Cu3CS4 (I-42m)

Cu3CS4 was derived from Cu3BS4 (I-42m) by replacing B by C.

Method
r2SCAN: meta-GGA DFT (our DFT code), gave the structure
HSE06: hybrid DFT (our DFT code), relaxed for itself
PBEsol: plane-wave DFT (our DFT code), relaxed for itself
PET-OMat-S: machine-learned potential, relaxed for itself

Computing times, on virtual CPUs of a shared AMD EPYC server
Method | k-points | One run
r2SCAN (our DFT code) | 10×10×10 | 1.8 min on 1 CPU
r2SCAN (VASP) | 10×10×10 | not given
PBEsol (our DFT code) | 10×10×10 | 50 s on 1 CPU
r2SCAN+D3(BJ) (our DFT code) | 10×10×10 | 86 s on 1 CPU
HSE06 (our DFT code) | 8×8×8 | 2.2 min on 8 CPUs
PET-OMat-S | n/a | under 1 s on 1 CPU
One run is the wall time to compute the 8-atom cell from scratch, at fixed geometry with those k-points, plus any analysis of its bands, orbitals and charges, which differs between methods.

The formation energy's elemental references include diamond-cubic C and the S8 molecule. HSE06 tends to make a metal's bands too wide and its moments too large, so a GGA is often nearer to measurement. The density of states is a broadened average over interpolated bands, and can be 20% or more from the value at the Fermi level itself.

Structure
data_Cu3CS4
_symmetry_space_group_name_H-M 'I-42m'
_symmetry_Int_Tables_number 121
_cell_length_a 5.026
_cell_length_b 5.026
_cell_length_c 9.714
_cell_angle_alpha 90
_cell_angle_beta 90
_cell_angle_gamma 90
loop_
_atom_site_label
_atom_site_fract_x
_atom_site_fract_y
_atom_site_fract_z
C1 0 0 0.5
S1 0.2873 0.2873 0.1116
Cu1 0 0 0
Cu2 0 0.5 0.25

Stability
At 0 K, PET-OMat-S finds no imaginary vibration in a supercell of 64 atoms.

Properties
Property | Method and value
Formation energy (eV/atom) | r2SCAN gives −0.071, HSE06 gives −0.005, PBEsol gives −0.040, PET-OMat-S gives 0.005
Volume per atom (Å³) | r2SCAN gives 15.34, HSE06 gives 15.58, PBEsol gives 14.96, PET-OMat-S gives 15.58
Bulk modulus (GPa) | PET-OMat-S gives 98
Density of states at E_F (states/eV per atom) | r2SCAN gives 0.63, HSE06 gives 0.56, PBEsol gives 0.62

It has no band gap in r2SCAN, and the states at the Fermi level are mainly S p and Cu d. It has none in HSE06 either.